Relaxed structures: PdAu6

In PdAu6, every Au atom was replaced by Li, Pt or Hg. Each began in the structure of PdAu6, and the atoms and the lattice relaxed within its symmetry.

PdAu6 (R-3m), unstable to distortion according to a learned potential, relaxed in r2SCAN (VASP):
{"group": "R-3m", "cell": {"a": 4.602, "c": 19.758}, "sites": [["Au", "6c", 0, 0, 0.1418], ["Au", "6c", 0, 0, 0.2858], ["Au", "6c", 0, 0, 0.427], ["Pd", "3a", 0, 0, 0]]}

PdAu6 (R-3m), unstable to distortion according to a learned potential, relaxed in PBEsol (VASP):
{"group": "R-3m", "cell": {"a": 4.548, "c": 19.536}, "sites": [["Au", "6c", 0, 0, 0.1421], ["Au", "6c", 0, 0, 0.2859], ["Au", "6c", 0, 0, 0.4272], ["Pd", "3a", 0, 0, 0]]}

PdLi6 (R-3m), relaxed in PBEsol (VASP):
{"group": "R-3m", "cell": {"a": 4.472, "c": 19.576}, "sites": [["Li", "6c", 0, 0, 0.1335], ["Li", "6c", 0, 0, 0.2897], ["Li", "6c", 0, 0, 0.4188], ["Pd", "3a", 0, 0, 0]]}

PdPt6 (R-3m), unstable to distortion according to a learned potential, relaxed in PBEsol (VASP):
{"group": "R-3m", "cell": {"a": 4.403, "c": 18.877}, "sites": [["Pd", "3a", 0, 0, 0], ["Pt", "6c", 0, 0, 0.143], ["Pt", "6c", 0, 0, 0.2856], ["Pt", "6c", 0, 0, 0.428]]}

PdHg6 (R-3m), relaxed in PBEsol (VASP):
{"group": "R-3m", "cell": {"a": 4.401, "c": 33.933}, "sites": [["Hg", "6c", 0, 0, 0.0824], ["Hg", "6c", 0, 0, 0.3638], ["Hg", "6c", 0, 0, 0.459], ["Pd", "3a", 0, 0, 0]]}

PdHg6 (R-3m), held on the lattice of PdAu6, relaxed in r2SCAN (VASP):
{"group": "R-3m", "cell": {"a": 4.601, "c": 19.76}, "sites": [["Hg", "6c", 0, 0, 0.1389], ["Hg", "6c", 0, 0, 0.2872], ["Hg", "6c", 0, 0, 0.427], ["Pd", "3a", 0, 0, 0]]}

PdHg6 (R-3m), held on the lattice of PdAu6, relaxed in PBEsol (VASP):
{"group": "R-3m", "cell": {"a": 4.548, "c": 19.536}, "sites": [["Hg", "6c", 0, 0, 0.1391], ["Hg", "6c", 0, 0, 0.2872], ["Hg", "6c", 0, 0, 0.427], ["Pd", "3a", 0, 0, 0]]}
